Relaxed structures: SrAl2ZrO6

In SrAl2ZrO6, every Al atom was replaced by Sc or Ga. Each began in the structure of SrAl2ZrO6, and the atoms and the lattice relaxed within its symmetry.

SrGa2ZrO6 (R32), held on the lattice of SrAl2ZrO6, relaxed in PBEsol (VASP):
{"group": "R32", "cell": {"a": 5.261, "c": 12.748}, "sites": [["Ga", "6c", 0, 0, 0.2491], ["O", "9d", 0, 0.3836, 0], ["O", "9e", 0, 0.5613, 0.5], ["Sr", "3b", 0, 0, 0.5], ["Zr", "3a", 0, 0, 0]]}
